Relaxed structures: BaCaTi2O6

Biaxial strain was applied to BaCaTi2O6 in the (110) plane. Positive strain is tensile. The atoms and the rest of the lattice relaxed, so that the only stress is the imposed one.

BaCaTi2O6 (P4/mmm), +1.5% biaxial strain in the (110) plane, relaxed in r2SCAN (VASP):
{"group": "Cmmm", "cell": {"a": 5.509, "b": 5.642, "c": 7.966}, "sites": [["Ba", "2b", 0, 0.5, 0], ["Ca", "2c", 0, 0.5, 0.5], ["O", "2a", 0, 0, 0], ["O", "2d", 0, 0, 0.5], ["O", "8m", 0.25, 0.25, 0.2637], ["Ti", "4k", 0, 0, 0.2588]]}

BaCaTi2O6 (P4/mmm), +1.5% biaxial strain in the (110) plane, relaxed in PBE (VASP):
{"group": "Cmmm", "cell": {"a": 5.545, "b": 5.679, "c": 8.017}, "sites": [["Ba", "2b", 0, 0.5, 0], ["Ca", "2c", 0, 0.5, 0.5], ["O", "2a", 0, 0, 0], ["O", "2d", 0, 0, 0.5], ["O", "8m", 0.25, 0.25, 0.2633], ["Ti", "4k", 0, 0, 0.2587]]}

BaCaTi2O6 (P4/mmm), +3% biaxial strain in the (110) plane, relaxed in r2SCAN (VASP):
{"group": "Cmmm", "cell": {"a": 5.463, "b": 5.726, "c": 8.083}, "sites": [["Ba", "2b", 0, 0.5, 0], ["Ca", "2c", 0, 0.5, 0.5], ["O", "2a", 0, 0, 0], ["O", "2d", 0, 0, 0.5], ["O", "8m", 0.25, 0.25, 0.2639], ["Ti", "4k", 0, 0, 0.2597]]}

BaCaTi2O6 (P4/mmm), +3% biaxial strain in the (110) plane, relaxed in PBE (VASP):
{"group": "Cmmm", "cell": {"a": 5.497, "b": 5.763, "c": 8.136}, "sites": [["Ba", "2b", 0, 0.5, 0], ["Ca", "2c", 0, 0.5, 0.5], ["O", "2a", 0, 0, 0], ["O", "2d", 0, 0, 0.5], ["O", "8m", 0.25, 0.25, 0.2636], ["Ti", "4k", 0, 0, 0.2596]]}

BaCaTi2O6 (P4/mmm), +4.5% biaxial strain in the (110) plane, relaxed in r2SCAN (VASP):
{"group": "Cmmm", "cell": {"a": 5.418, "b": 5.809, "c": 8.201}, "sites": [["Ba", "2b", 0, 0.5, 0], ["Ca", "2c", 0, 0.5, 0.5], ["O", "2a", 0, 0, 0], ["O", "2d", 0, 0, 0.5], ["O", "8m", 0.25, 0.25, 0.2642], ["Ti", "4k", 0, 0, 0.2605]]}

BaCaTi2O6 (P4/mmm), +4.5% biaxial strain in the (110) plane, relaxed in PBE (VASP):
{"group": "Cmmm", "cell": {"a": 5.452, "b": 5.847, "c": 8.254}, "sites": [["Ba", "2b", 0, 0.5, 0], ["Ca", "2c", 0, 0.5, 0.5], ["O", "2a", 0, 0, 0], ["O", "2d", 0, 0, 0.5], ["O", "8m", 0.25, 0.25, 0.2641], ["Ti", "4k", 0, 0, 0.2607]]}

BaCaTi2O6 (P4/mmm), +4.5% biaxial strain in the (110) plane, other dimensions held, relaxed in r2SCAN (VASP):
{"group": "Cmmm", "cell": {"a": 5.559, "b": 5.809, "c": 8.201}, "sites": [["Ba", "2b", 0, 0.5, 0], ["Ca", "2c", 0, 0.5, 0.5], ["O", "2a", 0, 0, 0], ["O", "2d", 0, 0, 0.5], ["O", "8m", 0.25, 0.25, 0.2644], ["Ti", "4k", 0, 0, 0.2607]]}

BaCaTi2O6 (P4/mmm), +4.5% biaxial strain in the (110) plane, other dimensions held, relaxed in PBE (VASP):
{"group": "Cmmm", "cell": {"a": 5.595, "b": 5.847, "c": 8.254}, "sites": [["Ba", "2b", 0, 0.5, 0], ["Ca", "2c", 0, 0.5, 0.5], ["O", "2a", 0, 0, 0], ["O", "2d", 0, 0, 0.5], ["O", "8m", 0.25, 0.25, 0.2642], ["Ti", "4k", 0, 0, 0.2608]]}
